Relaxed structures: Mo4Co4GeSi3

In Mo4Co4GeSi3, one Si atom in 9 (site 1 of 2) was replaced by Al, Ga or As. All runs used one cell of 36 atoms, in which the atoms and the lattice relaxed.

Mo4Co4GeSi3 (C2), relaxed in r2SCAN:
{"group": "C2", "cell": {"a": 4.821, "b": 8.215, "c": 7.427, "beta": 90.0}, "sites": [["Co", "4c", 0.0001, 0.0005, 0.7351], ["Co", "4c", 0.2445, 0.5937, 0], ["Ge", "2a", 0, 0.8395, 0], ["Mo", "4c", 0, 0.3292, 0.8102], ["Mo", "4c", 0.0001, 0.6611, 0.3185], ["Si", "2b", 0, 0.1672, 0.5], ["Si", "4c", 0.2474, 0.4122, 0.5]]}

Mo4Co4GeSi3 (C2), relaxed in PBEsol:
{"group": "C2", "cell": {"a": 4.812, "b": 8.193, "c": 7.403, "beta": 90.0}, "sites": [["Co", "4c", 0.0001, 0.0006, 0.7355], ["Co", "4c", 0.2444, 0.5938, 0], ["Ge", "2a", 0, 0.8396, 0], ["Mo", "4c", 0, 0.329, 0.8107], ["Mo", "4c", 0.0001, 0.6612, 0.318], ["Si", "2b", 0, 0.1674, 0.5], ["Si", "4c", 0.247, 0.4119, 0.5]]}

Mo4Co4GeSi3 (C2), relaxed in HSE06:
{"group": "C2", "cell": {"a": 4.812, "b": 8.195, "c": 7.362, "beta": 90.0}, "sites": [["Co", "4c", 0.0002, 0.9996, 0.267], ["Co", "4c", 0.2439, 0.405, 0.0001], ["Ge", "2a", 0, 0.1591, 0], ["Mo", "4c", 0.0001, 0.671, 0.1888], ["Mo", "4c", 0.0001, 0.3404, 0.682], ["Si", "2b", 0, 0.8329, 0.5], ["Si", "4c", 0.2476, 0.5881, 0.4999]]}

Al substituting for Si (site 1 of 2) in Mo4Co4GeSi3 (C2), 1 in 9, relaxed in r2SCAN:
36
Lattice="0 -0.0077 8.2259 -0.0001 -7.2452 4.1197 7.4418 -2.4176 4.1152" pbc="T T T"
Co 0.016 -1.178 3.339
Co 1.968 -2.423 4.113
Co 5.471 -2.424 4.111
Si 3.723 -6.03 4.842
Si 3.72 -3.639 4.843
Ge 7.44 -2.42 5.437
Mo 1.413 -4.835 5.522
Mo 6.03 -4.835 5.521
Mo 2.37 -7.256 6.899
Mo 5.077 -7.259 6.901
Si 3.722 -4.838 6.86
Mo 2.373 -2.421 6.904
Mo 5.068 -2.421 6.904
Co 0.006 -6.07 7.469
Co 7.438 -6.068 7.464
Co 1.935 -4.787 8.195
Co 5.507 -4.786 8.195
Si 3.72 -8.446 8.955
Al 3.721 -6.052 8.952
Si 3.72 -3.622 8.953
Si 3.721 -1.231 8.951
Mo 1.391 -7.261 9.641
Mo 6.05 -7.259 9.641
Ge 0.006 -4.84 9.556
Ge 7.438 -4.841 9.553
Mo 1.412 -2.423 9.631
Mo 6.03 -2.424 9.632
Si 3.722 -7.26 10.976
Mo 2.366 -4.84 11.032
Mo 5.071 -4.835 11.031
Si 3.719 -2.427 10.968
Co 7.427 -6.013 11.573
Co 7.439 -3.66 11.576
Co 1.968 -7.256 12.344
Co 5.476 -7.259 12.345
Co 7.44 -8.438 15.694

Al substituting for Si (site 1 of 2) in Mo4Co4GeSi3 (C2), 1 in 9, relaxed in PBEsol:
36
Lattice="0.0001 -0.0081 8.2029 0 -7.2322 4.1086 7.4183 -2.4133 4.1039" pbc="T T T"
Co 0.016 -1.176 3.329
Co 1.959 -2.419 4.101
Co 5.457 -2.419 4.1
Si 3.712 -6.017 4.83
Si 3.708 -3.634 4.833
Ge 7.416 -2.415 5.421
Mo 1.405 -4.826 5.509
Mo 6.015 -4.827 5.507
Si 3.711 -4.832 6.84
Mo 2.358 -7.243 6.879
Mo 5.066 -7.246 6.88
Mo 2.361 -2.417 6.884
Mo 5.056 -2.417 6.884
Co 0.007 -6.06 7.447
Co 7.414 -6.057 7.443
Co 1.926 -4.778 8.172
Co 5.493 -4.778 8.173
Si 3.708 -8.427 8.932
Al 3.709 -6.042 8.929
Si 3.708 -3.616 8.93
Si 3.709 -1.231 8.927
Ge 0.006 -4.832 9.529
Ge 7.414 -4.833 9.526
Mo 1.384 -7.248 9.615
Mo 6.034 -7.247 9.615
Mo 1.404 -2.419 9.606
Mo 6.014 -2.42 9.607
Si 3.71 -7.246 10.942
Si 3.707 -2.423 10.935
Mo 2.354 -4.831 11.001
Mo 5.059 -4.826 11
Co 7.404 -6.002 11.54
Co 7.415 -3.654 11.543
Co 1.959 -7.243 12.309
Co 5.462 -7.246 12.31
Co 7.417 -8.423 15.65

Al substituting for Si (site 1 of 2) in Mo4Co4GeSi3 (C2), 1 in 9, relaxed in HSE06:
36
Lattice="0 -0.008 8.207 0.0001 -7.2318 4.1105 7.3737 -2.4133 4.1059" pbc="T T T"
Co 0.018 -1.171 3.321
Co 1.966 -2.42 4.103
Co 5.405 -2.42 4.102
Si 3.69 -6.02 4.833
Si 3.686 -3.63 4.838
Ge 7.371 -2.415 5.412
Mo 1.393 -4.826 5.512
Mo 5.983 -4.826 5.512
Si 3.688 -4.835 6.847
Mo 2.341 -7.242 6.896
Mo 5.039 -7.246 6.898
Mo 2.344 -2.417 6.9
Mo 5.029 -2.418 6.9
Co 0.005 -6.063 7.441
Co 7.371 -6.061 7.437
Co 1.932 -4.778 8.172
Co 5.441 -4.776 8.174
Si 3.686 -8.427 8.935
Al 3.687 -6.037 8.937
Si 3.685 -3.618 8.933
Si 3.687 -1.228 8.934
Ge 0.007 -4.831 9.521
Ge 7.369 -4.833 9.517
Mo 1.37 -7.248 9.621
Mo 6.002 -7.246 9.62
Mo 1.391 -2.419 9.611
Mo 5.983 -2.42 9.611
Si 3.688 -7.247 10.95
Si 3.685 -2.425 10.943
Mo 2.336 -4.833 11.019
Mo 5.034 -4.829 11.017
Co -0.001 -6.005 11.544
Co 7.357 -5.996 11.535
Co 7.372 -3.658 11.539
Co 1.966 -7.243 12.317
Co 5.41 -7.245 12.318

Ga substituting for Si (site 1 of 2) in Mo4Co4GeSi3 (C2), 1 in 9, relaxed in r2SCAN:
36
Lattice="0 -0.0081 8.2283 -0.0001 -7.2518 4.1213 7.44 -2.4199 4.1165" pbc="T T T"
Ge 0 -0.002 1.322
Co 0.008 -1.182 3.339
Co 1.967 -2.424 4.113
Co 5.47 -2.426 4.113
Si 3.722 -6.035 4.843
Si 3.718 -3.648 4.84
Si 3.719 -1.221 4.841
Mo 1.41 -4.838 5.521
Mo 6.027 -4.84 5.521
Mo 2.369 -7.269 6.894
Mo 5.078 -7.273 6.895
Si 3.721 -4.839 6.859
Mo 2.371 -2.42 6.904
Mo 5.068 -2.419 6.904
Co 0.007 -6.074 7.47
Co 7.436 -6.073 7.465
Co 1.937 -4.782 8.196
Co 5.504 -4.781 8.194
Ga 3.721 -6.079 8.974
Si 3.72 -3.617 8.951
Si 3.72 -1.229 8.963
Mo 1.378 -7.268 9.643
Mo 6.063 -7.267 9.641
Ge 0.006 -4.842 9.558
Ge 7.434 -4.845 9.555
Mo 1.412 -2.422 9.635
Mo 6.031 -2.423 9.636
Si 3.721 -7.286 10.991
Mo 2.362 -4.835 11.041
Mo 5.072 -4.83 11.039
Si 3.718 -2.433 10.971
Co 7.434 -6.02 11.579
Co 7.437 -3.663 11.578
Co 1.969 -7.261 12.346
Co 5.474 -7.262 12.347
Co 7.438 -8.446 15.7

Ga substituting for Si (site 1 of 2) in Mo4Co4GeSi3 (C2), 1 in 9, relaxed in PBEsol:
36
Lattice="0.0001 -0.0082 8.205 -0.0001 -7.2385 4.1097 7.4164 -2.4155 4.105" pbc="T T T"
Ge 0 -0.002 1.318
Co 0.009 -1.179 3.329
Co 1.958 -2.42 4.101
Co 5.455 -2.421 4.101
Si 3.71 -6.022 4.83
Si 3.707 -3.643 4.83
Si 3.707 -1.215 4.828
Mo 1.402 -4.83 5.508
Mo 6.012 -4.831 5.507
Si 3.709 -4.834 6.839
Mo 2.357 -7.255 6.874
Mo 5.065 -7.259 6.875
Mo 2.359 -2.416 6.884
Mo 5.057 -2.415 6.884
Co 0.007 -6.064 7.448
Co 7.412 -6.062 7.443
Co 1.929 -4.773 8.173
Co 5.489 -4.773 8.172
Si 3.708 -3.609 8.927
Si 3.708 -1.229 8.94
Ga 3.709 -6.069 8.951
Ge 0.006 -4.834 9.531
Ge 7.411 -4.836 9.528
Mo 1.371 -7.255 9.616
Mo 6.045 -7.254 9.615
Mo 1.404 -2.418 9.609
Mo 6.015 -2.419 9.61
Si 3.706 -2.429 10.938
Si 3.709 -7.273 10.957
Mo 2.35 -4.826 11.008
Mo 5.061 -4.821 11.007
Co 7.409 -6.009 11.545
Co 7.413 -3.656 11.545
Co 1.959 -7.247 12.31
Co 5.46 -7.249 12.311
Co 7.414 -8.43 15.655

Ga substituting for Si (site 1 of 2) in Mo4Co4GeSi3 (C2), 1 in 9, relaxed in HSE06:
36
Lattice="0.0001 -0.0097 8.2099 0.0001 -7.2405 4.1134 7.3732 -2.4167 4.1079" pbc="T T T"
Ge 0 -0.002 1.307
Co 0.009 -1.176 3.32
Co 1.967 -2.423 4.105
Co 5.405 -2.425 4.105
Si 3.689 -6.026 4.833
Si 3.685 -3.643 4.835
Si 3.686 -1.219 4.83
Mo 1.39 -4.831 5.512
Mo 5.98 -4.831 5.511
Si 3.688 -4.837 6.847
Mo 2.34 -7.259 6.893
Mo 5.041 -7.265 6.893
Mo 2.344 -2.418 6.9
Mo 5.028 -2.418 6.901
Co 0.005 -6.069 7.444
Co 7.37 -6.068 7.439
Co 1.931 -4.77 8.173
Co 5.442 -4.767 8.171
Si 3.685 -3.613 8.932
Ga 3.688 -6.068 8.964
Si 3.687 -1.225 8.951
Ge 0.007 -4.835 9.524
Ge 7.367 -4.838 9.521
Mo 1.356 -7.258 9.623
Mo 6.018 -7.257 9.621
Mo 1.392 -2.42 9.617
Mo 5.984 -2.42 9.617
Si 3.685 -2.434 10.947
Si 3.688 -7.283 10.969
Mo 2.329 -4.83 11.029
Mo 5.038 -4.825 11.028
Co 7.365 -6.006 11.541
Co 7.371 -3.663 11.543
Co 1.966 -7.251 12.321
Co 5.408 -7.252 12.323
Co 7.372 -8.429 15.658

As substituting for Si (site 1 of 2) in Mo4Co4GeSi3 (C2), 1 in 9, relaxed in r2SCAN:
36
Lattice="0 -0.015 8.2393 -0.0001 -7.2808 4.1329 7.4188 -2.4318 4.1241" pbc="T T T"
Ge 0 -0.008 1.321
Co 1.961 -2.433 4.116
Co 5.455 -2.433 4.118
Si 3.709 -3.672 4.82
Si 3.71 -6.054 4.851
Si 3.708 -1.273 4.865
Mo 1.399 -4.86 5.53
Mo 6.013 -4.861 5.531
Si 3.709 -4.808 6.835
Mo 2.358 -7.309 6.907
Mo 5.063 -7.311 6.905
Mo 2.349 -2.433 6.91
Mo 5.07 -2.429 6.913
Co 0.005 -6.098 7.472
Co 7.41 -6.1 7.471
Co 0.005 -3.621 7.475
Co 7.413 -3.625 7.472
Co 0.003 -1.249 7.459
Co 1.982 -4.841 8.238
Co 5.436 -4.84 8.236
Si 3.709 -3.574 8.936
As 3.71 -6.107 9.008
Ge 0.009 -4.864 9.567
Ge 7.41 -4.873 9.564
Mo 1.38 -7.306 9.671
Mo 6.04 -7.306 9.671
Mo 1.404 -2.435 9.658
Mo 6.019 -2.434 9.658
Si 3.711 -7.375 11.036
Si 3.709 -2.453 10.985
Mo 2.349 -4.852 11.065
Mo 5.068 -4.851 11.063
Co 0.001 -6.054 11.597
Co 1.966 -7.289 12.371
Co 5.456 -7.289 12.372
Si 3.71 -8.499 13.134

As substituting for Si (site 1 of 2) in Mo4Co4GeSi3 (C2), 1 in 9, relaxed in PBEsol:
36
Lattice="0 -0.0154 8.2159 -0.0002 -7.2671 4.1215 7.3956 -2.4273 4.1125" pbc="T T T"
Ge 0 -0.008 1.316
Co 1.952 -2.428 4.103
Co 5.442 -2.428 4.104
Si 3.699 -6.039 4.834
Si 3.698 -3.666 4.811
Si 3.697 -1.265 4.848
Mo 1.392 -4.85 5.516
Mo 5.998 -4.852 5.517
Si 3.697 -4.808 6.815
Mo 2.347 -7.292 6.89
Mo 5.05 -7.293 6.889
Mo 2.337 -2.431 6.889
Mo 5.059 -2.427 6.892
Co 0.004 -6.086 7.45
Co 7.388 -6.088 7.449
Co 0.003 -1.246 7.435
Co 0.003 -3.613 7.453
Co 7.392 -3.616 7.451
Co 1.971 -4.833 8.214
Co 5.423 -4.831 8.213
Si 3.697 -3.563 8.906
As 3.698 -6.092 8.993
Ge 0.008 -4.856 9.539
Ge 7.388 -4.864 9.537
Mo 1.376 -7.29 9.646
Mo 6.021 -7.29 9.646
Mo 1.396 -2.431 9.631
Mo 6.003 -2.43 9.631
Si 3.699 -7.373 11.003
Mo 2.337 -4.845 11.03
Mo 5.057 -4.844 11.028
Si 3.697 -2.456 10.951
Co 0.001 -6.042 11.564
Co 1.957 -7.275 12.336
Co 5.441 -7.275 12.337
Si 3.698 -8.481 13.107

As substituting for Si (site 1 of 2) in Mo4Co4GeSi3 (C2), 1 in 9, relaxed in HSE06:
36
Lattice="0.0003 -0.0144 8.216 0.0005 -7.2638 4.1207 7.3561 -2.4264 4.1125" pbc="T T T"
Ge 0.001 -0.007 1.309
Co 1.96 -2.428 4.107
Co 5.395 -2.429 4.109
Si 3.68 -6.04 4.834
Si 3.677 -3.663 4.809
Si 3.678 -1.271 4.85
Mo 1.381 -4.847 5.512
Mo 5.968 -4.849 5.513
Si 3.677 -4.801 6.817
Mo 2.34 -7.291 6.897
Mo 5.02 -7.292 6.895
Mo 2.331 -2.427 6.899
Mo 5.026 -2.422 6.901
Co 0.005 -6.083 7.442
Co 7.348 -6.087 7.442
Co 0.008 -3.612 7.444
Co 7.348 -3.617 7.442
Co 0.004 -1.246 7.431
Co 1.98 -4.83 8.219
Co 5.376 -4.831 8.216
Si 3.679 -3.566 8.911
As 3.678 -6.093 8.987
Ge 0.008 -4.851 9.53
Ge 7.348 -4.858 9.528
Mo 1.369 -7.285 9.643
Mo 5.99 -7.287 9.642
Mo 1.389 -2.426 9.633
Mo 5.973 -2.427 9.634
Si 3.68 -7.363 11.006
Mo 2.328 -4.842 11.039
Mo 5.026 -4.84 11.038
Si 3.678 -2.451 10.955
Co 0.001 -6.038 11.555
Co 1.965 -7.272 12.336
Co 5.395 -7.272 12.338
Si 3.679 -8.476 13.102
